Relaxed structures: CuInSe2

Biaxial strain was applied to CuInSe2 in the (001) plane. Positive strain is tensile. The atoms and the rest of the lattice relaxed, so that the only stress is the imposed one.

CuInSe2 (P-4m2), relaxed in PBEsol+D3 (SIESTA):
{"group": "P-4m2", "cell": {"a": 4.127, "c": 5.636}, "sites": [["Cu", "1a", 0, 0, 0], ["In", "1c", 0.5, 0.5, 0.5], ["Se", "2g", 0, 0.5, 0.2172]]}

CuInSe2 (P-4m2), -2% biaxial strain in the (001) plane, relaxed in r2SCAN (VASP):
{"group": "P-4m2", "cell": {"a": 4.044, "c": 5.928}, "sites": [["Cu", "1a", 0, 0, 0], ["In", "1c", 0.5, 0.5, 0.5], ["Se", "2g", 0, 0.5, 0.2221]]}

CuInSe2 (P-4m2), -2% biaxial strain in the (001) plane, relaxed in PBEsol (VASP):
{"group": "P-4m2", "cell": {"a": 4.021, "c": 5.888}, "sites": [["Cu", "1a", 0, 0, 0], ["In", "1c", 0.5, 0.5, 0.5], ["Se", "2g", 0, 0.5, 0.2183]]}

CuInSe2 (P-4m2), -2% biaxial strain in the (001) plane, relaxed in WC (GPAW):
{"group": "P-4m2", "cell": {"a": 4.021, "c": 5.892}, "sites": [["Cu", "1a", 0, 0, 0], ["In", "1c", 0.5, 0.5, 0.5], ["Se", "2g", 0, 0.5, 0.2193]]}

CuInSe2 (P-4m2), -2% biaxial strain in the (001) plane, relaxed in rSCAN (GPAW):
{"group": "P-4m2", "cell": {"a": 4.039, "c": 5.928}, "sites": [["Cu", "1a", 0, 0, 0], ["In", "1c", 0.5, 0.5, 0.5], ["Se", "2g", 0, 0.5, 0.2229]]}

CuInSe2 (P-4m2), -2% biaxial strain in the (001) plane, relaxed in PBEsol+D3 (SIESTA):
{"group": "P-4m2", "cell": {"a": 4.045, "c": 5.803}, "sites": [["Cu", "1a", 0, 0, 0], ["In", "1c", 0.5, 0.5, 0.5], ["Se", "2g", 0, 0.5, 0.2191]]}

CuInSe2 (P-4m2), -1% biaxial strain in the (001) plane, relaxed in r2SCAN (VASP):
{"group": "P-4m2", "cell": {"a": 4.085, "c": 5.854}, "sites": [["Cu", "1a", 0, 0, 0], ["In", "1c", 0.5, 0.5, 0.5], ["Se", "2g", 0, 0.5, 0.2214]]}

CuInSe2 (P-4m2), -1% biaxial strain in the (001) plane, relaxed in PBEsol (VASP):
{"group": "P-4m2", "cell": {"a": 4.062, "c": 5.813}, "sites": [["Cu", "1a", 0, 0, 0], ["In", "1c", 0.5, 0.5, 0.5], ["Se", "2g", 0, 0.5, 0.2175]]}

CuInSe2 (P-4m2), -1% biaxial strain in the (001) plane, relaxed in WC (GPAW):
{"group": "P-4m2", "cell": {"a": 4.062, "c": 5.815}, "sites": [["Cu", "1a", 0, 0, 0], ["In", "1c", 0.5, 0.5, 0.5], ["Se", "2g", 0, 0.5, 0.2185]]}

CuInSe2 (P-4m2), -1% biaxial strain in the (001) plane, relaxed in rSCAN (GPAW):
{"group": "P-4m2", "cell": {"a": 4.08, "c": 5.854}, "sites": [["Cu", "1a", 0, 0, 0], ["In", "1c", 0.5, 0.5, 0.5], ["Se", "2g", 0, 0.5, 0.2222]]}

CuInSe2 (P-4m2), -1% biaxial strain in the (001) plane, relaxed in PBEsol+D3 (SIESTA):
{"group": "P-4m2", "cell": {"a": 4.086, "c": 5.721}, "sites": [["Cu", "1a", 0, 0, 0], ["In", "1c", 0.5, 0.5, 0.5], ["Se", "2g", 0, 0.5, 0.2182]]}

CuInSe2 (P-4m2), +1% biaxial strain in the (001) plane, relaxed in r2SCAN (VASP):
{"group": "P-4m2", "cell": {"a": 4.168, "c": 5.7}, "sites": [["Cu", "1a", 0, 0, 0], ["In", "1c", 0.5, 0.5, 0.5], ["Se", "2g", 0, 0.5, 0.2198]]}

CuInSe2 (P-4m2), +1% biaxial strain in the (001) plane, relaxed in PBEsol (VASP):
{"group": "P-4m2", "cell": {"a": 4.144, "c": 5.658}, "sites": [["Cu", "1a", 0, 0, 0], ["In", "1c", 0.5, 0.5, 0.5], ["Se", "2g", 0, 0.5, 0.2158]]}

CuInSe2 (P-4m2), +1% biaxial strain in the (001) plane, relaxed in WC (GPAW):
{"group": "P-4m2", "cell": {"a": 4.144, "c": 5.658}, "sites": [["Cu", "1a", 0, 0, 0], ["In", "1c", 0.5, 0.5, 0.5], ["Se", "2g", 0, 0.5, 0.2167]]}

CuInSe2 (P-4m2), +1% biaxial strain in the (001) plane, relaxed in rSCAN (GPAW):
{"group": "P-4m2", "cell": {"a": 4.163, "c": 5.704}, "sites": [["Cu", "1a", 0, 0, 0], ["In", "1c", 0.5, 0.5, 0.5], ["Se", "2g", 0, 0.5, 0.2207]]}

CuInSe2 (P-4m2), +1% biaxial strain in the (001) plane, relaxed in PBEsol+D3 (SIESTA):
{"group": "P-4m2", "cell": {"a": 4.168, "c": 5.552}, "sites": [["Cu", "1a", 0, 0, 0], ["In", "1c", 0.5, 0.5, 0.5], ["Se", "2g", 0, 0.5, 0.2161]]}

CuInSe2 (P-4m2), +2% biaxial strain in the (001) plane, relaxed in r2SCAN (VASP):
{"group": "P-4m2", "cell": {"a": 4.209, "c": 5.625}, "sites": [["Cu", "1a", 0, 0, 0], ["In", "1c", 0.5, 0.5, 0.5], ["Se", "2g", 0, 0.5, 0.2191]]}

CuInSe2 (P-4m2), +2% biaxial strain in the (001) plane, relaxed in PBEsol (VASP):
{"group": "P-4m2", "cell": {"a": 4.185, "c": 5.579}, "sites": [["Cu", "1a", 0, 0, 0], ["In", "1c", 0.5, 0.5, 0.5], ["Se", "2g", 0, 0.5, 0.2149]]}

CuInSe2 (P-4m2), +2% biaxial strain in the (001) plane, relaxed in WC (GPAW):
{"group": "P-4m2", "cell": {"a": 4.185, "c": 5.579}, "sites": [["Cu", "1a", 0, 0, 0], ["In", "1c", 0.5, 0.5, 0.5], ["Se", "2g", 0, 0.5, 0.2158]]}

CuInSe2 (P-4m2), +2% biaxial strain in the (001) plane, relaxed in rSCAN (GPAW):
{"group": "P-4m2", "cell": {"a": 4.204, "c": 5.627}, "sites": [["Cu", "1a", 0, 0, 0], ["In", "1c", 0.5, 0.5, 0.5], ["Se", "2g", 0, 0.5, 0.22]]}

CuInSe2 (P-4m2), +2% biaxial strain in the (001) plane, relaxed in PBEsol+D3 (SIESTA):
{"group": "P-4m2", "cell": {"a": 4.21, "c": 5.467}, "sites": [["Cu", "1a", 0, 0, 0], ["In", "1c", 0.5, 0.5, 0.5], ["Se", "2g", 0, 0.5, 0.2151]]}

CuInSe2 (P-4m2), +2% biaxial strain in the (001) plane, other dimensions held, relaxed in r2SCAN (VASP):
{"group": "P-4m2", "cell": {"a": 4.209, "c": 5.778}, "sites": [["Cu", "1a", 0, 0, 0], ["In", "1c", 0.5, 0.5, 0.5], ["Se", "2g", 0, 0.5, 0.2211]]}

CuInSe2 (P-4m2), +2% biaxial strain in the (001) plane, other dimensions held, relaxed in PBEsol (VASP):
{"group": "P-4m2", "cell": {"a": 4.185, "c": 5.737}, "sites": [["Cu", "1a", 0, 0, 0], ["In", "1c", 0.5, 0.5, 0.5], ["Se", "2g", 0, 0.5, 0.2167]]}

CuInSe2 (P-4m2), +2% biaxial strain in the (001) plane, other dimensions held, relaxed in WC (GPAW):
{"group": "P-4m2", "cell": {"a": 4.185, "c": 5.738}, "sites": [["Cu", "1a", 0, 0, 0], ["In", "1c", 0.5, 0.5, 0.5], ["Se", "2g", 0, 0.5, 0.2177]]}

CuInSe2 (P-4m2), +2% biaxial strain in the (001) plane, other dimensions held, relaxed in rSCAN (GPAW):
{"group": "P-4m2", "cell": {"a": 4.204, "c": 5.78}, "sites": [["Cu", "1a", 0, 0, 0], ["In", "1c", 0.5, 0.5, 0.5], ["Se", "2g", 0, 0.5, 0.222]]}

CuInSe2 (P-4m2), +2% biaxial strain in the (001) plane, other dimensions held, relaxed in PBEsol+D3 (SIESTA):
{"group": "P-4m2", "cell": {"a": 4.21, "c": 5.636}, "sites": [["Cu", "1a", 0, 0, 0], ["In", "1c", 0.5, 0.5, 0.5], ["Se", "2g", 0, 0.5, 0.2169]]}
